Relaxed structures: Hf3TiO8

In Hf3TiO8, every Ti atom was replaced by Ge, Nb or Sn. Each began in the structure of Hf3TiO8, and the atoms and the lattice relaxed within its symmetry.

Hf3GeO8 (Cmmm), unstable to distortion according to a learned potential, relaxed in r2SCAN (VASP):
{"group": "Cmmm", "cell": {"a": 7.054, "b": 9.955, "c": 3.507}, "sites": [["Ge", "2a", 0, 0, 0], ["Hf", "2b", 0, 0.5, 0], ["Hf", "4f", 0.25, 0.25, 0.5], ["O", "4j", 0, 0.119, 0.5], ["O", "4j", 0, 0.3733, 0.5], ["O", "8p", 0.2418, 0.1226, 0]]}

Hf3NbO8 (Cmmm), unstable to distortion according to a learned potential, relaxed in r2SCAN (VASP):
{"group": "Cmmm", "cell": {"a": 7.114, "b": 10.03, "c": 3.548}, "sites": [["Hf", "2b", 0, 0.5, 0], ["Hf", "4f", 0.25, 0.25, 0.5], ["Nb", "2a", 0, 0, 0], ["O", "4j", 0, 0.1233, 0.5], ["O", "4j", 0, 0.3743, 0.5], ["O", "8p", 0.2492, 0.1247, 0]]}
